Relaxed structures: In3GaTe2Se2

In In3GaTe2Se2, one Se atom in 8 (next to 3 Ga) was replaced by P or As. All runs used one cell of 32 atoms, in which the atoms and the lattice relaxed.

In3GaTe2Se2 (P3m1), relaxed in PBE+D3(BJ) (Quantum ESPRESSO):
{"group": "P3m1", "cell": {"a": 4.123, "c": 16.657}, "sites": [["Ga", "1a", 0, 0, 0.4164], ["In", "1a", 0, 0, 0.5747], ["In", "1b", "1/3", "2/3", 0.0844], ["In", "1b", "1/3", "2/3", 0.918], ["Se", "1b", "1/3", "2/3", 0.3556], ["Se", "1b", "1/3", "2/3", 0.6484], ["Te", "1c", "2/3", "1/3", 0.1747], ["Te", "1c", "2/3", "1/3", 0.8277]]}

P substituting for Se (next to 3 Ga) in In3GaTe2Se2 (P3m1), 1 in 8, spin-polarized, relaxed in PBE+D3(BJ) (Quantum ESPRESSO):
{"group": "P3m1", "cell": {"a": 8.217, "c": 16.443}, "sites": [["Ga", "1b", "1/3", "2/3", 0.5855], ["Ga", "3d", 0.3104, 0.1552, 0.59], ["In", "1a", 0, 0, 0.0814], ["In", "1a", 0, 0, 0.9129], ["In", "1b", "1/3", "2/3", 0.4253], ["In", "3d", 0.0013, 0.5007, 0.0805], ["In", "3d", 0.0022, 0.5011, 0.9118], ["In", "3d", 0.3323, 0.1662, 0.4289], ["P", "1a", 0, 0, 0.6518], ["Se", "1a", 0, 0, 0.3514], ["Se", "3d", 0.5, 0.0001, 0.6437], ["Se", "3d", 0.501, 0.0021, 0.3522], ["Te", "1c", "2/3", "1/3", 0.1714], ["Te", "1c", "2/3", "1/3", 0.8214], ["Te", "3d", 0.1657, 0.3313, 0.8195], ["Te", "3d", 0.1668, 0.3337, 0.1731]]}

As substituting for Se (next to 3 Ga) in In3GaTe2Se2 (P3m1), 1 in 8, relaxed in PBE+D3(BJ) (Quantum ESPRESSO):
{"group": "P3m1", "cell": {"a": 8.242, "c": 16.471}, "sites": [["As", "1a", 0, 0, 0.6564], ["Ga", "1b", "1/3", "2/3", 0.5839], ["Ga", "3d", 0.3173, 0.1587, 0.5889], ["In", "1a", 0, 0, 0.082], ["In", "1a", 0, 0, 0.9138], ["In", "1b", "1/3", "2/3", 0.4238], ["In", "3d", 0.0008, 0.5004, 0.9125], ["In", "3d", 0.0008, 0.5004, 0.081], ["In", "3d", 0.3332, 0.1666, 0.428], ["Se", "1a", 0, 0, 0.3517], ["Se", "3d", 0.5002, 0.0004, 0.6426], ["Se", "3d", 0.5009, 0.0019, 0.3513], ["Te", "1c", "2/3", "1/3", 0.1718], ["Te", "1c", "2/3", "1/3", 0.8216], ["Te", "3d", 0.1659, 0.3318, 0.8211], ["Te", "3d", 0.1669, 0.3338, 0.1729]]}
